Relaxed structures: Ti2Fe3Ge2

In Ti2Fe3Ge2, one Fe atom in 12 (site 2 of 3) was replaced by Os or Pt. All runs used one cell of 28 atoms, in which the atoms and the lattice relaxed.

Ti2Fe3Ge2 (R3m), spin-polarized, relaxed in r2SCAN:
{"group": "R3m", "cell": {"a": 4.077, "c": 19.547}, "sites": [["Fe", "3a", 0, 0, 0.1245], ["Fe", "3a", 0, 0, 0.6149], ["Fe", "3a", 0, 0, 0.8722], ["Ge", "3a", 0, 0, 0.2477], ["Ge", "3a", 0, 0, 0.7418], ["Ti", "3a", 0, 0, 0.0009], ["Ti", "3a", 0, 0, 0.4849]]}

Ti2Fe3Ge2 (R3m), spin-polarized, relaxed in r2SCAN+rVV10:
{"group": "R3m", "cell": {"a": 4.063, "c": 19.486}, "sites": [["Fe", "3a", 0, 0, 0.1279], ["Fe", "3a", 0, 0, 0.3851], ["Fe", "3a", 0, 0, 0.8755], ["Ge", "3a", 0, 0, 0.2583], ["Ge", "3a", 0, 0, 0.752], ["Ti", "3a", 0, 0, 0.5151], ["Ti", "3a", 0, 0, 0.9991]]}

Os substituting for Fe (site 2 of 3) in Ti2Fe3Ge2 (R3m), 1 in 12, spin-polarized, relaxed in r2SCAN (doubtful):
{"group": "R3m", "cell": {"a": 8.208, "c": 19.675}, "sites": [["Fe", "3a", 0, 0, 0.37], ["Fe", "3a", 0, 0, 0.6251], ["Fe", "9b", 0.0025, 0.5013, 0.6246], ["Fe", "9b", 0.1674, 0.3348, 0.4513], ["Fe", "9b", 0.1736, 0.3472, 0.7051], ["Ge", "3a", 0, 0, 0.2422], ["Ge", "3a", 0, 0, 0.7495], ["Ge", "9b", 0.0119, 0.506, 0.2424], ["Ge", "9b", 0.1751, 0.3503, 0.0824], ["Os", "3a", 0, 0, 0.1082], ["Ti", "3a", 0, 0, 0.501], ["Ti", "3a", 0, 0, 0.9626], ["Ti", "9b", 0.0032, 0.5016, 0.9878], ["Ti", "9b", 0.0065, 0.5033, 0.503]]}

Os substituting for Fe (site 2 of 3) in Ti2Fe3Ge2 (R3m), 1 in 12, spin-polarized, relaxed in PBEsol:
{"group": "R3m", "cell": {"a": 8.119, "c": 19.41}, "sites": [["Fe", "3a", 0, 0, 0.3696], ["Fe", "3a", 0, 0, 0.6245], ["Fe", "9b", 0.001, 0.5005, 0.6249], ["Fe", "9b", 0.1677, 0.3354, 0.4496], ["Fe", "9b", 0.169, 0.338, 0.7034], ["Ge", "3a", 0, 0, 0.242], ["Ge", "3a", 0, 0, 0.7501], ["Ge", "9b", 0.0088, 0.5044, 0.2416], ["Ge", "9b", 0.1737, 0.3473, 0.0841], ["Os", "3a", 0, 0, 0.1107], ["Ti", "3a", 0, 0, 0.5001], ["Ti", "3a", 0, 0, 0.9728], ["Ti", "9b", 0.0002, 0.5001, 0.9874], ["Ti", "9b", 0.0108, 0.5054, 0.5017]]}

Os substituting for Fe (site 2 of 3) in Ti2Fe3Ge2 (R3m), 1 in 12, spin-polarized, relaxed in r2SCAN+rVV10 (doubtful):
{"group": "R3m", "cell": {"a": 8.183, "c": 19.585}, "sites": [["Fe", "3a", 0, 0, 0.3701], ["Fe", "3a", 0, 0, 0.6252], ["Fe", "9b", 0.0024, 0.5012, 0.6248], ["Fe", "9b", 0.1676, 0.3351, 0.4511], ["Fe", "9b", 0.1732, 0.3464, 0.705], ["Ge", "3a", 0, 0, 0.242], ["Ge", "3a", 0, 0, 0.7498], ["Ge", "9b", 0.0124, 0.5062, 0.2423], ["Ge", "9b", 0.1751, 0.3502, 0.0828], ["Os", "3a", 0, 0, 0.108], ["Ti", "3a", 0, 0, 0.501], ["Ti", "3a", 0, 0, 0.9622], ["Ti", "9b", 0.0032, 0.5016, 0.9877], ["Ti", "9b", 0.007, 0.5035, 0.503]]}

Pt substituting for Fe (site 2 of 3) in Ti2Fe3Ge2 (R3m), 1 in 12, spin-polarized, relaxed in r2SCAN (doubtful):
{"group": "R3m", "cell": {"a": 8.187, "c": 19.742}, "sites": [["Fe", "3a", 0, 0, 0.3695], ["Fe", "3a", 0, 0, 0.625], ["Fe", "9b", 0.0041, 0.5021, 0.6234], ["Fe", "9b", 0.167, 0.334, 0.4505], ["Fe", "9b", 0.1693, 0.3386, 0.7052], ["Ge", "3a", 0, 0, 0.2447], ["Ge", "3a", 0, 0, 0.75], ["Ge", "9b", 0.0087, 0.5044, 0.2423], ["Ge", "9b", 0.1754, 0.3507, 0.0801], ["Pt", "3a", 0, 0, 0.1119], ["Ti", "3a", 0, 0, 0.5017], ["Ti", "3a", 0, 0, 0.9712], ["Ti", "9b", 0.0007, 0.5003, 0.9872], ["Ti", "9b", 0.014, 0.507, 0.5027]]}

Pt substituting for Fe (site 2 of 3) in Ti2Fe3Ge2 (R3m), 1 in 12, spin-polarized, relaxed in PBEsol:
{"group": "R3m", "cell": {"a": 8.107, "c": 19.493}, "sites": [["Fe", "3a", 0, 0, 0.3694], ["Fe", "3a", 0, 0, 0.6244], ["Fe", "9b", 0.0009, 0.5005, 0.3694], ["Fe", "9b", 0.0011, 0.5005, 0.6239], ["Fe", "9b", 0.1675, 0.3351, 0.4494], ["Ge", "3a", 0, 0, 0.2448], ["Ge", "3a", 0, 0, 0.7495], ["Ge", "9b", 0.0063, 0.5031, 0.2418], ["Ge", "9b", 0.1736, 0.3472, 0.0822], ["Pt", "3a", 0, 0, 0.1145], ["Ti", "3a", 0, 0, 0.5002], ["Ti", "3a", 0, 0, 0.9793], ["Ti", "9b", 0.0154, 0.5077, 0.5015], ["Ti", "9b", 0.1667, 0.3334, 0.3204]]}

Pt substituting for Fe (site 2 of 3) in Ti2Fe3Ge2 (R3m), 1 in 12, spin-polarized, relaxed in r2SCAN+rVV10 (doubtful):
{"group": "R3m", "cell": {"a": 8.158, "c": 19.659}, "sites": [["Fe", "3a", 0, 0, 0.3696], ["Fe", "3a", 0, 0, 0.6251], ["Fe", "9b", 0.0037, 0.5018, 0.6235], ["Fe", "9b", 0.1671, 0.3342, 0.4503], ["Fe", "9b", 0.1693, 0.3385, 0.7051], ["Ge", "3a", 0, 0, 0.2445], ["Ge", "3a", 0, 0, 0.7502], ["Ge", "9b", 0.0091, 0.5046, 0.2421], ["Ge", "9b", 0.1753, 0.3506, 0.0805], ["Pt", "3a", 0, 0, 0.1118], ["Ti", "3a", 0, 0, 0.5014], ["Ti", "3a", 0, 0, 0.9712], ["Ti", "9b", 0.001, 0.5005, 0.9872], ["Ti", "9b", 0.0143, 0.5072, 0.5027]]}
